Relaxed structures: WO3

In WO3, every O atom was replaced by S or Se. Each began in the structure of WO3, and the atoms and the lattice relaxed within its symmetry.

WO3 (Pm-3m), relaxed in PBEsol (Quantum ESPRESSO):
{"group": "Pm-3m", "cell": {"a": 3.794}, "sites": [["O", "3d", 0, 0, 0.5], ["W", "1a", 0, 0, 0]]}
